Relaxed structures: In5B2P5As2

In In5B2P5As2, every In atom was replaced by Al or Sb. Each began in the structure of In5B2P5As2, and the atoms and the lattice relaxed within its symmetry.

Al5B2P5As2 (Imm2), relaxed in PBEsol (VASP):
{"group": "Imm2", "cell": {"a": 3.67, "b": 3.685, "c": 38.026}, "sites": [["Al", "2a", 0, 0, 0.1378], ["Al", "2a", 0, 0, 0.2938], ["Al", "2a", 0, 0, 0.4307], ["Al", "2a", 0, 0, 0.5625], ["Al", "2a", 0, 0, 0.7133], ["As", "2b", 0, 0.5, 0.2537], ["As", "2b", 0, 0.5, 0.8348], ["B", "2a", 0, 0, 0.865], ["B", "2a", 0, 0, 0.9966], ["P", "2b", 0, 0.5, 0.1003], ["P", "2b", 0, 0.5, 0.3925], ["P", "2b", 0, 0.5, 0.5243], ["P", "2b", 0, 0.5, 0.6757], ["P", "2b", 0, 0.5, 0.969]]}

Sb5B2P5As2 (Imm2), held on the lattice of In5B2P5As2, relaxed in r2SCAN (VASP):
{"group": "Imm2", "cell": {"a": 3.864, "b": 3.886, "c": 40.807}, "sites": [["As", "2a", 0, 0, 0.264], ["As", "2a", 0, 0, 0.8556], ["B", "2b", 0, 0.5, 0.8793], ["B", "2b", 0, 0.5, 0.9866], ["P", "2a", 0, 0, 0.0864], ["P", "2a", 0, 0, 0.394], ["P", "2a", 0, 0, 0.5028], ["P", "2a", 0, 0, 0.6749], ["P", "2a", 0, 0, 0.9711], ["Sb", "2b", 0, 0.5, 0.1318], ["Sb", "2b", 0, 0.5, 0.3103], ["Sb", "2b", 0, 0.5, 0.4324], ["Sb", "2b", 0, 0.5, 0.5439], ["Sb", "2b", 0, 0.5, 0.717]]}

Sb5B2P5As2 (Imm2), held on the lattice of In5B2P5As2, relaxed in PBEsol (VASP):
{"group": "Imm2", "cell": {"a": 3.83, "b": 3.878, "c": 40.585}, "sites": [["As", "2a", 0, 0, 0.2643], ["As", "2a", 0, 0, 0.8563], ["B", "2b", 0, 0.5, 0.879], ["B", "2b", 0, 0.5, 0.9866], ["P", "2a", 0, 0, 0.0864], ["P", "2a", 0, 0, 0.3935], ["P", "2a", 0, 0, 0.5022], ["P", "2a", 0, 0, 0.6748], ["P", "2a", 0, 0, 0.9722], ["Sb", "2b", 0, 0.5, 0.1313], ["Sb", "2b", 0, 0.5, 0.3105], ["Sb", "2b", 0, 0.5, 0.4324], ["Sb", "2b", 0, 0.5, 0.5435], ["Sb", "2b", 0, 0.5, 0.717]]}
